Crystal record: Ba2Ca4AlPb (P-1)

Ba2Ca4AlPb was modelled from BaCa2Sn (Cmcm) by replacing Sn by Al, then replacing 50% of the Al by Pb in an ordered pattern.

The geometry is from r2SCAN (500 eV cutoff) under symmetry constraints. Single-point runs followed with the hybrid HSE06. Values from PBEsol follow a separate relaxation.

Computing times, on virtual CPUs of a shared AMD EPYC server
Method | k-points | One run
r2SCAN | 5×5×5 | 3 min on 2 CPUs
PBEsol | 5×5×5 | 2.6 min on 2 CPUs
r2SCAN+rVV10 | 5×5×5 | 72 s on 4 CPUs
HSE06 | 5×5×5 | 2.3 min on 16 CPUs
One run is the wall time to compute the 16-atom cell from scratch, at fixed geometry with those k-points, plus any analysis of its bands, orbitals and charges, which differs between methods.

HSE06 tends to make a metal's bands too wide and its moments too large, so a GGA is often nearer to measurement. The density of states is a broadened average over interpolated bands, and can be 20% or more from the value at the Fermi level itself.

The crystal is triclinic (P-1). Its primitive cell in fractional coordinates:
a, b, c = 7.237, 10.454, 10.466 Å; α, β, γ = 112.83°, 79.02°, 71.45°
Ca 0.9865 0.6978 0.0477
Ca 0.4922 0.197 0.0551
Ca 0.0078 0.303 0.9449
Ca 0.5135 0.8022 0.9523
Ca 0.2089 0.1061 0.548
Ca 0.7087 0.6015 0.5556
Ca 0.7913 0.8985 0.4444
Ca 0.2911 0.3939 0.452
Al 0.555 0.0173 0.2493
Al 0.945 0.4827 0.7507
Pb 0.053 0.5187 0.2499
Pb 0.447 0.9813 0.7501
Ba 0.4663 0.6524 0.2511
Ba 0.9576 0.1555 0.25
Ba 0.5424 0.3445 0.75
Ba 0.0337 0.8476 0.7489

Property | r2SCAN | HSE06 | PBEsol
Formation energy (eV/atom) | −0.321 | n/a | −0.253
Volume per atom (Å³) | 40.35 | n/a | 38.49
Density of states within 0.4 eV of E_F (states/eV per atom) | 0.72 | 0.59 | 0.87

It has no band gap in r2SCAN. It has none in HSE06 either.

At 0 K, the machine-learned potential PET-OMat-S finds no imaginary vibration in a supercell of 32 atoms.